Relaxed structures: Cu2GeS3

In Cu2GeS3, a fraction x of the Cu atoms was replaced by Ag. Every composition used one cell of 12 atoms with 4 of these sites, and the atoms and the lattice relaxed.

Cu3AgGe2S6 (P1), relaxed in r2SCAN (VASP):
12
Lattice="3.2565 -5.7506 0.057 3.2337 5.7376 0.0252 -2.0494 -0.013 6.1481" pbc="T T T"
Cu 3.214 2.816 0.119
S 3.258 -0.941 2.278
S 3.218 2.787 2.369
S -0.052 0.953 2.458
Ge 2.084 0.972 3.006
Cu 2.16 -2.835 3.082
Cu 2.185 4.719 3.085
S 2.112 0.94 5.335
S 2.361 -2.667 5.359
S -0.963 -1.154 5.373
Ge 1.115 -1.008 6.058
Ag 1.274 -4.749 6.151

Cu3AgGe2S6 (P1), relaxed in PBEsol (GPAW):
12
Lattice="3.2448 -5.7031 0.0356 3.2204 5.6892 0.0125 -2.0738 -0.008 6.1482" pbc="T T T"
Cu 3.191 2.786 0.087
S 3.25 -0.948 2.274
S 3.205 2.801 2.328
S -0.087 0.959 2.444
Ge 2.071 0.973 2.992
Cu 2.136 -2.793 3.063
Cu 2.164 4.691 3.076
S 2.313 -2.69 5.326
S 2.105 0.949 5.332
S -1.018 -1.134 5.35
Ge 1.081 -1.001 6.045
Ag 1.239 -4.728 6.162

Cu3AgGe2S6 (P1), relaxed in HSE06 (VASP):
12
Lattice="3.2718 -5.8055 0.0887 3.2501 5.793 0.044 -2.0115 -0.0202 6.1421" pbc="T T T"
Cu 3.229 2.845 0.143
S 3.271 -0.912 2.269
S 3.244 2.759 2.413
S -0.004 0.949 2.461
Ge 2.109 0.965 3.011
Cu 2.193 -2.88 3.125
Cu 2.248 4.739 3.111
S 2.162 0.913 5.325
S 2.405 -2.665 5.413
S -0.91 -1.147 5.41
Ge 1.158 -1.007 6.07
Ag 1.314 -4.773 6.164

CuAgGeS3 (P1), relaxed in PBEsol (GPAW):
12
Lattice="3.294 -5.8015 0.0415 3.2843 5.7958 0.0139 -2.1036 -0.0132 6.1966" pbc="T T T"
Cu 3.281 2.847 0.079
S 3.405 -0.815 2.276
S 3.105 2.844 2.326
S -0.015 0.795 2.389
Ag 2.183 -2.874 3.041
Ge 2.096 0.977 3
Cu 2.239 4.749 3.189
S -1.015 -1.152 5.447
S 2.122 0.98 5.357
S 2.349 -2.703 5.522
Ag 1.215 -4.799 6.127
Ge 1.11 -0.976 6.117

CuAg3Ge2S6 (P1), relaxed in r2SCAN (VASP):
12
Lattice="3.3423 -6.0122 0.1938 3.3254 6.0018 0.0908 -1.9134 -0.0522 6.2356" pbc="T T T"
Ag 3.201 3.075 0.32
S 3.244 -1.025 2.325
S 0.178 1.137 2.528
S 3.588 2.633 2.705
Ag 2.363 4.859 2.922
Ge 2.271 0.932 3.163
Cu 2.457 -2.947 3.335
S -0.797 -1.055 5.472
S 2.376 0.799 5.475
S 2.411 -2.814 5.59
Ge 1.243 -1.065 6.194
Ag 1.413 -4.963 6.418

CuAg3Ge2S6 (P1), relaxed in PBEsol (GPAW):
12
Lattice="3.3159 -5.9376 0.1163 3.2951 5.9261 0.0808 -1.9797 -0.0158 6.2526" pbc="T T T"
Ag 3.353 -4.865 0.163
Ag 3.242 2.887 0.176
S 3.22 -0.996 2.302
S 0.076 1.157 2.526
S 3.472 2.72 2.608
Ag 2.274 4.868 3.03
Ge 2.208 0.967 3.118
Cu 2.33 -2.866 3.262
S 2.351 0.817 5.444
S 2.33 -2.795 5.515
S -0.902 -1.024 5.499
Ge 1.176 -1.034 6.179

CuAg3Ge2S6 (P1), relaxed in HSE06 (VASP):
12
Lattice="3.348 -6.0725 0.1817 3.3346 6.0651 0.1158 -1.9064 -0.0339 6.2528" pbc="T T T"
Ag 3.393 -4.905 0.211
Ag 3.258 2.992 0.22
S 3.263 -0.973 2.312
S 0.174 1.135 2.577
S 3.533 2.674 2.682
Ag 2.368 4.914 3.072
Ge 2.27 0.955 3.159
Cu 2.414 -2.969 3.311
S 2.425 0.78 5.458
S 2.416 -2.784 5.599
S -0.79 -1.03 5.569
Ge 1.266 -1.043 6.219

Ag2GeS3 (Cc), relaxed in r2SCAN (VASP):
{"group": "Cc", "cell": {"a": 6.73, "b": 12.359, "c": 6.636, "beta": 105.46}, "sites": [["Ag", "4a", 0.0065, 0.0973, 0.007], ["Ag", "4a", 0.4846, 0.2402, 0.9954], ["Ge", "4a", 0.0321, 0.4194, 0.0267], ["S", "4a", 0.3669, 0.4187, 0.1074], ["S", "4a", 0.3813, 0.2249, 0.6043], ["S", "4a", 0.401, 0.0665, 0.164]]}
